Hf9TaNb2O3 (P-3m1)

This crystal was built from Hf3NbO (Pm-3m) by replacing 33.3% of the Nb by Ta in an ordered pattern.

How was it computed?
r2SCAN: meta-GGA DFT (VASP), gave the structure
HSE06: hybrid DFT (VASP), at the r2SCAN geometry
PBEsol: plane-wave DFT (Quantum ESPRESSO), relaxed for itself

Computing times, on virtual CPUs of a shared Intel Xeon server
Method | k-points | One run
r2SCAN (VASP) | 6×6×4 | not given
r2SCAN (GPAW) | 6×6×4 | 11 min on 8 CPUs
PBEsol (Quantum ESPRESSO) | 6×6×4 | not given
OFR2 (VASP) | 6×6×4 | not given
LAK (VASP) | 6×6×4 | not given
HSE06 (VASP) | 6×6×4 | not given
PBEsol+DMFT (w2dynamics) | 6×6×4 | not given
One run is the wall time to compute the 15-atom cell from scratch, at fixed geometry with those k-points, plus any analysis of its bands, orbitals and charges, which differs between methods. HSE06 (VASP) takes its exact exchange from every second k-point along each axis. DMFT's k-points and times are for primitive cells, which can have fewer atoms, and one run covers its bands and all the iterations of its loop.

A machine-learned potential finds that this structure, once disturbed, distorts and gains at least 12 meV per atom. HSE06 tends to make a metal's bands too wide and its moments too large, so a GGA is often nearer to measurement. The density of states is a broadened average over interpolated bands, and can be 20% or more from the value at the Fermi level itself.

What does the calculation predict?
Formation energy (eV/atom): r2SCAN gives −1.133, PBEsol gives −1.069
Volume per atom (Å³): r2SCAN gives 17.38, PBEsol gives 17.06
Density of states within 0.4 eV of E_F (states/eV per atom): r2SCAN gives 0.56, HSE06 gives 0.39, PBEsol gives 0.68

It has no band gap in r2SCAN, and the states at the Fermi level are mainly Hf d and Nb d. It has none in HSE06 either. Dynamical mean-field theory (PBEsol+DMFT in w2dynamics; U = 3.1 eV and J = 0.48 eV on Nb d; a static U of 8 eV on O p) describes the paramagnet at 600 K. Such results depend on U and J, and some true Mott insulators stay metals. The paramagnet is a Fermi liquid. It has a mass enhancement of 1.0 and no large unscreened d moment.

What is known of its stability?
At 0 K, the machine-learned potential SevenNet-l3i5 finds it unstable, with imaginary vibration at the zone centre (down to 161i cm⁻¹).

Where are the atoms?
The crystal is trigonal (P-3m1). Its primitive cell in POSCAR format:
Hf9TaNb2O3
1.0
4.4282 0 4.4282
0 4.4282 4.4282
-4.4313 -4.4313 4.4313
O Ta Nb Hf
3 1 2 9
Direct
0.3333 0.3333 0.8331
0.6667 0.6667 0.1669
0 0 0.5
0 0 0
0.3333 0.3333 0.3342
0.6667 0.6667 0.6658
0 0.5 0
0.3325 0.8338 0.3324
0.6675 0.1662 0.6676
0.5 0 0
0.8338 0.3325 0.3324
0.1662 0.6675 0.6676
0.1662 0.1662 0.6676
0.5 0.5 0
0.8338 0.8338 0.3324